Relaxed structures: In3CdBi

In In3CdBi, every In atom was replaced by Al, Zn, Tl or Pb. Each began in the structure of In3CdBi, and the atoms and the lattice relaxed within its symmetry.

In3CdBi (P21/m), relaxed in BEEF-vdW (VASP):
{"group": "P2_1/m", "cell": {"a": 4.975, "b": 5.189, "c": 11.627, "beta": 101.86}, "sites": [["Bi", "2e", 0.4392, 0.75, 0.8971], ["Cd", "2e", 0.245, 0.75, 0.4975], ["In", "2e", 0.0532, 0.75, 0.1075], ["In", "2e", 0.1598, 0.25, 0.3107], ["In", "2e", 0.3445, 0.25, 0.6868]]}

Al3CdBi (P21/m), unstable to distortion according to a learned potential, relaxed in BEEF-vdW (VASP):
{"group": "P2_1/m", "cell": {"a": 4.092, "b": 4.144, "c": 12.953, "beta": 90.6}, "sites": [["Al", "2e", 0.2427, 0.25, 0.3122], ["Al", "2e", 0.2439, 0.75, 0.167], ["Al", "2e", 0.2561, 0.25, 0.6858], ["Bi", "2e", 0.2502, 0.75, 0.9091], ["Cd", "2e", 0.2512, 0.75, 0.5153]]}

Zn3CdBi (P21/m), relaxed in BEEF-vdW (VASP):
{"group": "P2_1/m", "cell": {"a": 4.346, "b": 4.273, "c": 11.6, "beta": 95.06}, "sites": [["Bi", "2e", 0.2926, 0.25, 0.0942], ["Cd", "2e", 0.2521, 0.25, 0.4947], ["Zn", "2e", 0.2189, 0.25, 0.8319], ["Zn", "2e", 0.2358, 0.75, 0.6865], ["Zn", "2e", 0.2833, 0.75, 0.3104]]}

Tl3CdBi (P21/m), relaxed in BEEF-vdW (VASP):
{"group": "P2_1/m", "cell": {"a": 5.409, "b": 5.283, "c": 11.62, "beta": 103.32}, "sites": [["Bi", "2e", 0.4545, 0.25, 0.9051], ["Cd", "2e", 0.2485, 0.25, 0.4975], ["Tl", "2e", 0.0527, 0.25, 0.1049], ["Tl", "2e", 0.1538, 0.75, 0.3086], ["Tl", "2e", 0.3408, 0.75, 0.6813]]}

Tl3CdBi (P21/m), relaxed in OFR2 (VASP):
{"group": "P2_1/m", "cell": {"a": 5.205, "b": 5.057, "c": 11.047, "beta": 103.19}, "sites": [["Bi", "2e", 0.4528, 0.25, 0.9009], ["Cd", "2e", 0.2441, 0.25, 0.4954], ["Tl", "2e", 0.0522, 0.25, 0.1071], ["Tl", "2e", 0.1542, 0.75, 0.3133], ["Tl", "2e", 0.3438, 0.75, 0.6776]]}

Pb3CdBi (P21/m), relaxed in BEEF-vdW (VASP):
{"group": "P2_1/m", "cell": {"a": 5.129, "b": 4.826, "c": 13.174, "beta": 99.39}, "sites": [["Bi", "2e", 0.3487, 0.25, 0.8839], ["Cd", "2e", 0.2478, 0.25, 0.5001], ["Pb", "2e", 0.1139, 0.25, 0.1084], ["Pb", "2e", 0.1493, 0.75, 0.3216], ["Pb", "2e", 0.3556, 0.75, 0.6829]]}

Pb3CdBi (P21/m), relaxed in HSE06 (our DFT code):
{"group": "P2_1/m", "cell": {"a": 4.982, "b": 4.74, "c": 12.975, "beta": 99.02}, "sites": [["Bi", "2e", 0.3278, 0.25, 0.8842], ["Cd", "2e", 0.2492, 0.25, 0.5008], ["Pb", "2e", 0.1188, 0.25, 0.1092], ["Pb", "2e", 0.1414, 0.75, 0.3257], ["Pb", "2e", 0.3701, 0.75, 0.6805]]}

Pb3CdBi (P21/m), held on the lattice of In3CdBi, relaxed in PBEsol (our DFT code):
{"group": "P2_1/m", "cell": {"a": 4.689, "b": 4.99, "c": 11.348, "beta": 101.36}, "sites": [["Bi", "2e", 0.44, 0.75, 0.8897], ["Cd", "2e", 0.2473, 0.75, 0.4976], ["Pb", "2e", 0.0541, 0.75, 0.103], ["Pb", "2e", 0.1588, 0.25, 0.3198], ["Pb", "2e", 0.3432, 0.25, 0.6824]]}

Pb3CdBi (P21/m), held on the lattice of In3CdBi, relaxed in BEEF-vdW (VASP):
{"group": "P2_1/m", "cell": {"a": 4.972, "b": 5.191, "c": 11.634, "beta": 101.86}, "sites": [["Bi", "2e", 0.4336, 0.75, 0.8892], ["Cd", "2e", 0.2459, 0.75, 0.4981], ["Pb", "2e", 0.0527, 0.75, 0.1018], ["Pb", "2e", 0.1562, 0.25, 0.3165], ["Pb", "2e", 0.348, 0.25, 0.684]]}
